Relaxed structures: Ta3Nb5As3P5

One point defect at a time was put into Ta3Nb5As3P5: P-on-As antisite (site 2 of 3); Nb vacancy (next to 4 As and 2 P); H interstitial. The perfect cell has 32 atoms. Its lattice was held, and the atoms relaxed.

Ta3Nb5As3P5 (Cm), relaxed in r2SCAN:
{"group": "Cm", "cell": {"a": 12.03, "b": 3.38, "c": 13.501, "beta": 106.19}, "sites": [["As", "2a", 0.0819, 0, 0.7688], ["As", "2a", 0.085, 0, 0.0242], ["As", "2a", 0.3306, 0, 0.7058], ["Nb", "2a", 0.2463, 0.5, 0.5549], ["Nb", "2a", 0.2533, 0.5, 0.8196], ["Nb", "2a", 0.498, 0, 0.8768], ["Nb", "2a", 0.4988, 0, 0.6166], ["Nb", "2a", 0.4992, 0, 0.374], ["P", "2a", 0.0814, 0, 0.5167], ["P", "2a", 0.083, 0, 0.2721], ["P", "2a", 0.3308, 0, 0.4542], ["P", "2a", 0.3329, 0, 0.2102], ["P", "2a", 0.336, 0, 0.9628], ["Ta", "2a", 0.2484, 0.5, 0.311], ["Ta", "2a", 0.2565, 0.5, 0.0667], ["Ta", "2a", 0.499, 0, 0.1308]]}

Ta3Nb5As3P5 (Cm), relaxed in PBEsol:
{"group": "Cm", "cell": {"a": 11.883, "b": 3.363, "c": 13.43, "beta": 106.31}, "sites": [["As", "2a", 0.0814, 0, 0.7685], ["As", "2a", 0.0845, 0, 0.0239], ["As", "2a", 0.3303, 0, 0.7056], ["Nb", "2a", 0.2468, 0.5, 0.555], ["Nb", "2a", 0.2536, 0.5, 0.8196], ["Nb", "2a", 0.4982, 0, 0.8767], ["Nb", "2a", 0.4993, 0, 0.6168], ["Nb", "2a", 0.4994, 0, 0.3742], ["P", "2a", 0.0814, 0, 0.5166], ["P", "2a", 0.0827, 0, 0.2724], ["P", "2a", 0.3309, 0, 0.4545], ["P", "2a", 0.3326, 0, 0.2103], ["P", "2a", 0.3357, 0, 0.9624], ["Ta", "2a", 0.2487, 0.5, 0.3113], ["Ta", "2a", 0.2567, 0.5, 0.0667], ["Ta", "2a", 0.4992, 0, 0.1309]]}

A neutral P-on-As antisite (site 2 of 3) in Ta3Nb5As3P5 (Cm), 32-atom cell, relaxed in r2SCAN:
32
Lattice="6.0148 1.6898 0.0024 0 6.7594 0 2.2447 -1.6898 12.9665" pbc="T T T"
P 1.831 1.691 0.503
P 1.827 5.068 0.49
Nb 5.559 3.412 1.627
Nb 5.557 6.728 1.626
Nb 2.324 3.406 2.353
Nb 2.32 6.732 2.354
As 4.17 1.69 3.001
P 4.158 5.07 2.991
As 0.948 1.693 3.808
As 0.938 5.066 3.819
Nb 4.584 3.411 4.936
Nb 4.58 6.728 4.937
Nb 1.374 0.003 5.766
Nb 1.376 3.376 5.77
P 3.227 1.69 6.247
P 3.207 5.07 6.264
P 5.987 3.381 7.068
P 5.986 6.758 7.068
Nb 3.662 0.002 8.113
Nb 3.663 3.378 8.112
Ta 6.436 1.69 8.931
Ta 6.438 5.069 8.932
P 2.267 1.689 9.439
P 2.267 5.07 9.44
P 5.043 0 10.243
P 5.042 3.38 10.242
Ta 2.748 -0.002 11.279
Ta 2.746 3.382 11.276
Ta 5.422 1.687 12.107
Ta 5.42 5.073 12.107
As 7.327 0 12.68
As 7.319 3.38 12.652

A neutral P-on-As antisite (site 2 of 3) in Ta3Nb5As3P5 (Cm), 32-atom cell, relaxed in PBEsol:
32
Lattice="5.9416 1.6817 -0.0098 0 6.7266 -0.0001 2.191 -1.6817 12.8854" pbc="T T T"
P 1.809 1.683 0.503
P 1.806 5.043 0.488
Nb 5.485 3.396 1.608
Nb 5.484 6.694 1.607
Nb 2.288 3.39 2.335
Nb 2.283 6.699 2.337
As 4.117 1.681 2.978
P 4.104 5.046 2.968
As 0.933 1.686 3.786
As 0.923 5.041 3.798
Nb 4.514 3.396 4.894
Nb 4.509 6.694 4.896
Nb 1.341 0.003 5.729
Nb 1.344 3.36 5.733
P 3.177 1.682 6.204
P 3.155 5.045 6.223
P 5.899 3.365 7.01
P 5.899 6.725 7.009
Nb 3.599 0.002 8.055
Nb 3.599 3.361 8.055
Ta 6.337 1.682 8.86
Ta 6.339 5.045 8.862
P 2.226 1.681 9.374
P 2.225 5.046 9.375
P 4.965 0 10.171
P 4.964 3.363 10.17
Ta 2.689 -0.003 11.206
Ta 2.687 3.366 11.202
Ta 5.329 1.678 12.025
Ta 5.326 5.048 12.026
As 7.218 0 12.597
As 7.21 3.364 12.566

A neutral Nb vacancy (next to 4 As and 2 P) in Ta3Nb5As3P5 (Cm), 32-atom cell, relaxed in r2SCAN:
31
Lattice="6.0148 1.6898 0.0024 0 6.7594 0 2.2447 -1.6898 12.9665" pbc="T T T"
P 1.823 1.689 0.453
P 1.853 5.089 0.471
Nb 5.627 6.696 1.647
Nb 5.584 3.443 1.656
Nb 2.285 3.365 2.341
As 4.112 1.672 2.962
As 4.051 5.089 2.991
As 0.981 1.651 3.826
As 0.991 5.115 3.823
Nb 4.608 3.367 4.927
Nb 4.627 6.761 4.966
Nb 1.37 -0.001 5.798
Nb 1.388 3.38 5.758
P 3.239 5.083 6.236
P 3.232 1.674 6.262
P 5.978 3.389 7.068
P 5.996 6.747 7.075
Nb 3.665 -0.002 8.113
Nb 3.657 3.379 8.117
Ta 6.442 1.693 8.929
Ta 6.438 5.067 8.942
P 2.267 1.691 9.446
P 2.267 5.067 9.429
P 5.032 0.009 10.236
P 5.028 3.372 10.237
Ta 2.737 -0.004 11.27
Ta 2.746 3.384 11.282
Ta 5.408 1.688 12.114
Ta 5.4 5.076 12.085
As 7.328 -0.018 12.718
As 7.31 3.399 12.661

A neutral Nb vacancy (next to 4 As and 2 P) in Ta3Nb5As3P5 (Cm), 32-atom cell, relaxed in PBEsol:
31
Lattice="5.9416 1.6817 -0.0098 0 6.7266 -0.0001 2.191 -1.6817 12.8854" pbc="T T T"
P 1.8 1.664 0.474
P 1.835 5.078 0.489
Nb 5.494 3.412 1.635
Nb 5.543 6.677 1.622
Nb 2.24 3.352 2.325
As 4.024 1.645 2.932
As 3.982 5.08 2.964
As 0.968 1.622 3.787
As 0.984 5.112 3.787
Nb 4.531 3.348 4.878
Nb 4.558 6.732 4.922
Nb 1.361 3.364 5.71
Nb 1.342 0 5.767
P 3.185 1.67 6.219
P 3.193 5.055 6.193
P 5.895 3.376 7.004
P 5.916 6.711 7.015
Nb 3.607 -0.002 8.057
Nb 3.599 3.363 8.06
Ta 6.346 1.686 8.858
Ta 6.342 5.041 8.872
P 2.23 1.682 9.383
P 2.23 5.043 9.365
P 4.958 0.01 10.168
P 4.954 3.354 10.17
Ta 2.682 -0.006 11.202
Ta 2.688 3.37 11.214
Ta 5.309 1.679 12.044
Ta 5.316 5.05 12.004
As 7.215 -0.013 12.63
As 7.206 3.378 12.578

A neutral H interstitial in Ta3Nb5As3P5 (Cm), 32-atom cell, relaxed in r2SCAN:
33
Lattice="6.0148 1.6898 0.0024 0 6.7594 0 2.2447 -1.6898 12.9665" pbc="T T T"
P 1.838 1.692 0.452
P 1.838 5.067 0.452
Nb 5.586 3.382 1.574
Nb 5.586 6.758 1.575
Nb 2.285 3.376 2.31
Nb 2.296 6.763 2.299
As 4.146 5.068 2.943
As 4.166 1.692 2.967
As 0.949 1.666 3.775
As 0.951 5.093 3.777
Nb 4.579 3.38 4.945
Nb 4.586 6.76 4.943
H 5.539 5.068 5.215
Nb 1.376 0.005 5.744
Nb 1.378 3.375 5.742
P 3.219 1.686 6.249
P 3.182 5.073 6.258
P 6.008 3.354 7.08
P 6.009 6.786 7.08
Nb 3.675 -0.003 8.09
Nb 3.671 3.383 8.086
Ta 6.457 1.69 8.928
Ta 6.453 5.069 8.913
P 2.286 1.692 9.418
P 2.284 5.068 9.421
P 5.055 -0.002 10.219
P 5.054 3.382 10.218
Ta 2.763 0.001 11.248
Ta 2.763 3.38 11.248
Ta 5.432 1.69 12.076
Ta 5.433 5.07 12.075
As 7.338 0 12.63
As 7.338 3.38 12.627

A neutral H interstitial in Ta3Nb5As3P5 (Cm), 32-atom cell, relaxed in PBEsol:
33
Lattice="5.9416 1.6817 -0.0098 0 6.7266 -0.0001 2.191 -1.6817 12.8854" pbc="T T T"
P 1.818 1.684 0.45
P 1.818 5.043 0.451
Nb 5.512 3.365 1.554
Nb 5.513 6.725 1.556
Nb 2.248 3.359 2.294
Nb 2.258 6.73 2.283
As 4.112 1.683 2.94
As 4.094 5.043 2.921
As 0.93 1.66 3.756
As 0.933 5.066 3.757
Nb 4.508 3.36 4.904
Nb 4.514 6.731 4.902
H 5.442 5.043 5.182
Nb 1.344 0.005 5.706
Nb 1.347 3.358 5.706
P 3.167 1.677 6.21
P 3.134 5.049 6.216
P 5.921 3.339 7.019
P 5.923 6.751 7.019
Nb 3.613 -0.003 8.033
Nb 3.609 3.366 8.029
Ta 6.356 5.044 8.841
Ta 6.359 1.682 8.856
P 2.245 1.684 9.353
P 2.243 5.043 9.356
P 4.979 -0.003 10.146
P 4.978 3.366 10.146
Ta 2.705 0.001 11.174
Ta 2.705 3.363 11.175
Ta 5.341 1.682 11.994
Ta 5.341 5.045 11.994
As 7.23 0 12.544
As 7.229 3.363 12.542
